Trigonal CsPd2O3 from first principles

This crystal was derived from KPd2O3 (R-3m) by replacing K by Cs.

PBEsol: plane-wave DFT (VASP), gave the structure
MACE-MPA-0: machine-learned potential, relaxed for itself
revTPSS: meta-GGA DFT (VASP), at the PBEsol geometry

Computing times, on virtual CPUs of a shared server
Method | k-points | One run
PBEsol (VASP) | 5×5×5 | 3 min on 2 CPUs
revTPSS (VASP) | 5×5×5 | 15 min on 2 CPUs
MACE-MPA-0 | n/a | under 1 s on 1 CPU
One run is the wall time to compute the 12-atom cell from scratch, at fixed geometry with those k-points, plus any analysis of its bands, orbitals and charges, which differs between methods.

In PBEsol, the conduction edge lies off the points of symmetry and was only roughly located, which at times puts the electron mass 10% or more off.

The crystal is trigonal (R-3m). Its primitive cell in extended XYZ format, in Å:
12
Lattice="3.0962 1.7876 6.6354 -3.0962 1.7876 6.6354 0 -3.5752 6.6354" pbc="T T T"
O -1.537 -0.887 14.227
O 0 1.774 14.227
O 1.537 -0.887 14.227
O 1.537 0.887 5.679
O 0 -1.774 5.679
O -1.537 0.887 5.679
Cs 0 0 16.508
Cs 0 0 3.398
Pd 1.548 -0.894 6.635
Pd -1.548 -0.894 6.635
Pd 0 1.788 6.635
Pd 0 0 0

Band gap (eV): PBEsol gives 0.48, revTPSS gives 0.60
Formation energy (eV/atom): PBEsol gives −0.860, MACE-MPA-0 gives −0.888
Volume per atom (Å³): PBEsol gives 18.36, MACE-MPA-0 gives 19.43
Bulk modulus (GPa): MACE-MPA-0 gives 52
Harmonic-mean electron mass (m_e): PBEsol gives 3.586, revTPSS gives 3.941

In PBEsol the gap is indirect; the valence edge is mainly Pd d; the conduction edge is mainly Pd d and O p.

At 0 K, MACE-MPA-0 finds no imaginary vibration at the zone centre.